Relaxed structures: Pd3InSn

Films of Pd3InSn with (100) faces were cut to different thicknesses. Each has the bulk's composition, and bare surfaces. Indices refer to the conventional cell of the ordered crystal (C2/m). The in-plane lattice was held at the bulk's, and all atoms relaxed.

Pd3InSn (C2/m), relaxed in PBEsol:
{"group": "C2/m", "cell": {"a": 9.749, "b": 4.013, "c": 8.628, "beta": 94.09}, "sites": [["In", "4i", 0.1439, 0.5, 0.5604], ["Pd", "4i", 0.0565, 0, 0.3547], ["Pd", "4i", 0.0655, 0.5, 0.8598], ["Pd", "4i", 0.2496, 0.5, 0.2506], ["Sn", "4i", 0.1429, 0, 0.0687]]}

Pd3InSn (C2/m), relaxed in r2SCAN+rVV10:
{"group": "C2/m", "cell": {"a": 9.781, "b": 4.025, "c": 8.634, "beta": 94.2}, "sites": [["In", "4i", 0.144, 0.5, 0.5605], ["Pd", "4i", 0.0573, 0, 0.3554], ["Pd", "4i", 0.0661, 0.5, 0.8603], ["Pd", "4i", 0.2497, 0.5, 0.2506], ["Sn", "4i", 0.1428, 0, 0.0687]]}

The (100) surface of Pd3InSn (C2/m), 4.9 Å film, relaxed in r2SCAN:
10
Lattice="4.0362 0 0 0 8.6751 0 0 0 16.7718" pbc="T T F"
Sn 0 0.723 6.638
Pd 0 3.41 6.755
In 2.018 5.076 7.238
Pd 2.018 7.859 7.43
Pd 2.018 2.027 8.121
Pd 0 6.299 8.651
Pd 0 0.466 9.342
In 0 3.25 9.534
Pd 2.018 4.916 10.016
Sn 2.018 7.603 10.134

The (100) surface of Pd3InSn (C2/m), 4.9 Å film, relaxed in PBEsol:
10
Lattice="4.0131 0 0 0 8.6281 0 0 0 16.7718" pbc="T T F"
Sn 0 0.718 6.649
Pd 0 3.382 6.783
In 2.007 5.051 7.233
Pd 2.007 7.818 7.434
Pd 2.007 2.01 8.126
Pd 0 6.27 8.645
Pd 0 0.463 9.338
In 0 3.229 9.539
Pd 2.007 4.899 9.989
Sn 2.007 7.563 10.123

The (100) surface of Pd3InSn (C2/m), 9.7 Å film, relaxed in r2SCAN:
20
Lattice="4.0362 0 0 0 8.6751 0 0 0 21.6338" pbc="T T F"
Pd 0 3.162 6.815
Pd 2.018 7.547 6.827
Sn 0 0.521 6.938
In 2.018 4.834 7.049
Pd 2.018 1.771 8.226
Pd 0 6.163 8.295
In 0 3.503 9.444
Sn 2.018 7.778 9.45
Pd 0 0.83 10.045
Pd 2.018 5.279 10.285
Pd 2.018 2.698 11.348
Pd 0 7.147 11.589
Sn 2.018 0.199 12.184
In 0 4.474 12.189
Pd 0 1.814 13.338
Pd 2.018 6.205 13.408
In 2.018 3.142 14.584
Sn 0 7.456 14.695
Pd 2.018 0.429 14.807
Pd 0 4.814 14.819

The (100) surface of Pd3InSn (C2/m), 9.7 Å film, relaxed in PBEsol:
20
Lattice="4.0131 0 0 0 8.6281 0 0 0 21.6338" pbc="T T F"
Pd 0 3.117 6.841
Pd 2.007 7.477 6.851
Sn 0 0.492 7.03
In 2.007 4.783 7.134
Pd 2.007 1.787 8.276
Pd 0 6.155 8.342
In 0 3.495 9.456
Sn 2.007 7.747 9.459
Pd 0 0.843 10.079
Pd 2.007 5.26 10.3
Pd 2.007 2.673 11.334
Pd 0 7.09 11.555
Sn 2.007 0.186 12.175
In 0 4.438 12.178
Pd 0 1.778 13.292
Pd 2.007 6.146 13.358
In 2.007 3.15 14.5
Sn 0 7.441 14.604
Pd 2.007 0.456 14.783
Pd 0 4.816 14.793

The (100) surface of Pd3InSn (C2/m), 14.6 Å film, relaxed in r2SCAN:
30
Lattice="4.0362 0 0 0 8.6751 0 0 0 26.4958" pbc="T T F"
Pd 0 3.148 6.772
Pd 2.018 7.534 6.784
Sn 0 0.511 6.971
In 2.018 4.82 7.01
Pd 2.018 1.798 8.218
Pd 0 6.152 8.251
In 0 3.515 9.405
Sn 2.018 7.785 9.406
Pd 0 0.848 10.041
Pd 2.018 5.287 10.247
Pd 2.018 2.696 11.332
Pd 0 7.107 11.511
Sn 2.018 0.175 12.166
In 0 4.424 12.188
Pd 0 1.68 13.244
Pd 2.018 5.947 13.252
In 2.018 3.203 14.308
Sn 0 7.452 14.33
Pd 2.018 0.52 14.984
Pd 0 4.931 15.164
Pd 0 2.34 16.249
Pd 2.018 6.779 16.455
In 2.018 4.112 17.09
Sn 0 8.517 17.09
Pd 2.018 1.475 18.245
Pd 0 5.829 18.278
In 0 2.807 19.486
Sn 2.018 7.116 19.525
Pd 0 0.093 19.712
Pd 2.018 4.479 19.724

The (100) surface of Pd3InSn (C2/m), 14.6 Å film, relaxed in PBEsol:
30
Lattice="4.0131 0 0 0 8.6281 0 0 0 26.4958" pbc="T T F"
Pd 0 3.106 6.834
Pd 2.007 7.468 6.848
Sn 0 0.488 7.088
In 2.007 4.771 7.135
Pd 2.007 1.809 8.297
Pd 0 6.146 8.336
In 0 3.504 9.454
Sn 2.007 7.753 9.454
Pd 0 0.859 10.109
Pd 2.007 5.258 10.29
Pd 2.007 2.665 11.345
Pd 0 7.042 11.49
Sn 2.007 0.157 12.196
In 0 4.391 12.214
Pd 0 1.658 13.241
Pd 2.007 5.928 13.255
In 2.007 3.195 14.282
Sn 0 7.428 14.3
Pd 2.007 0.543 15.006
Pd 0 4.921 15.151
Pd 0 2.327 16.206
Pd 2.007 6.727 16.387
In 2.007 4.082 17.042
Sn 0 8.461 17.042
Pd 2.007 1.439 18.16
Pd 0 5.776 18.199
In 0 2.815 19.361
Sn 2.007 7.098 19.408
Pd 0 0.118 19.648
Pd 2.007 4.479 19.662

The (100) surface of Pd3InSn (C2/m), 19.4 Å film, relaxed in r2SCAN:
40
Lattice="4.0362 0 0 0 8.6751 0 0 0 31.3578" pbc="T T F"
Pd 0 3.148 6.744
Pd 2.018 7.533 6.758
Sn 0 0.509 6.976
In 2.018 4.817 7.005
Pd 2.018 1.815 8.192
Pd 0 6.161 8.235
In 0 3.521 9.381
Sn 2.018 7.785 9.38
Pd 0 0.852 10.005
Pd 2.018 5.282 10.223
Pd 2.018 2.688 11.3
Pd 0 7.103 11.452
Sn 2.018 0.172 12.144
In 0 4.424 12.164
Pd 0 1.676 13.217
Pd 2.018 5.972 13.214
In 2.018 3.211 14.268
Sn 0 7.468 14.287
Pd 2.018 0.541 14.986
Pd 0 4.93 15.11
Pd 0 2.348 16.247
Pd 2.018 6.737 16.372
In 2.018 4.067 17.09
Sn 0 8.484 17.071
Pd 2.018 1.305 18.144
Pd 0 5.602 18.141
In 0 2.853 19.194
Sn 2.018 7.105 19.214
Pd 0 0.175 19.906
Pd 2.018 4.589 20.058
Pd 2.018 1.996 21.134
Pd 0 6.426 21.352
In 0 3.757 21.977
Sn 2.018 8.168 21.978
Pd 0 1.116 23.123
Pd 2.018 5.463 23.166
In 2.018 2.461 24.352
Sn 0 6.768 24.382
Pd 0 4.13 24.614
Pd 2.018 8.42 24.6

The (100) surface of Pd3InSn (C2/m), 19.4 Å film, relaxed in PBEsol:
40
Lattice="4.0131 0 0 0 8.6281 0 0 0 31.3578" pbc="T T F"
Pd 0 3.107 6.836
Pd 2.007 7.467 6.848
Sn 0 0.487 7.098
In 2.007 4.77 7.148
Pd 2.007 1.813 8.294
Pd 0 6.153 8.344
In 0 3.506 9.458
Sn 2.007 7.753 9.453
Pd 0 0.86 10.104
Pd 2.007 5.255 10.295
Pd 2.007 2.661 11.343
Pd 0 7.04 11.47
Sn 2.007 0.157 12.2
In 0 4.391 12.218
Pd 0 1.655 13.242
Pd 2.007 5.948 13.247
In 2.007 3.197 14.28
Sn 0 7.437 14.294
Pd 2.007 0.555 15.027
Pd 0 4.91 15.127
Pd 0 2.328 16.231
Pd 2.007 6.683 16.331
In 2.007 4.042 17.078
Sn 0 8.429 17.063
Pd 2.007 1.29 18.111
Pd 0 5.583 18.115
In 0 2.848 19.14
Sn 2.007 7.081 19.158
Pd 0 0.199 19.888
Pd 2.007 4.578 20.015
Pd 2.007 1.983 21.063
Pd 0 6.378 21.254
In 0 3.733 21.9
Sn 2.007 8.113 21.905
Pd 0 1.086 23.014
Pd 2.007 5.425 23.064
In 2.007 2.469 24.21
Sn 0 6.752 24.259
Pd 0 4.132 24.522
Pd 2.007 8.399 24.51

The (100) surface of Pd3InSn (C2/m), 19.4 Å film, relaxed in r2SCAN+rVV10:
40
Lattice="4.021 0 0 0 8.6392 0 0 0 31.3578" pbc="T T F"
Pd 0 3.129 6.797
Pd 2.01 7.493 6.809
Sn 0 0.502 7.04
In 2.01 4.791 7.091
Pd 2.01 1.815 8.257
Pd 0 6.151 8.305
In 0 3.508 9.43
Sn 2.01 7.76 9.425
Pd 0 0.855 10.066
Pd 2.01 5.256 10.265
Pd 2.01 2.669 11.336
Pd 0 7.056 11.462
Sn 2.01 0.157 12.178
In 0 4.398 12.2
Pd 0 1.657 13.235
Pd 2.01 5.954 13.234
In 2.01 3.199 14.275
Sn 0 7.444 14.293
Pd 2.01 0.549 15.011
Pd 0 4.91 15.115
Pd 0 2.338 16.243
Pd 2.01 6.698 16.347
In 2.01 4.049 17.083
Sn 0 8.442 17.065
Pd 2.01 1.293 18.124
Pd 0 5.59 18.123
In 0 2.849 19.158
Sn 2.01 7.09 19.18
Pd 0 0.192 19.896
Pd 2.01 4.578 20.022
Pd 2.01 1.992 21.093
Pd 0 6.392 21.292
In 0 3.74 21.928
Sn 2.01 8.127 21.933
Pd 0 1.097 23.053
Pd 2.01 5.432 23.101
In 2.01 2.457 24.267
Sn 0 6.745 24.318
Pd 2.01 8.394 24.549
Pd 0 4.118 24.561
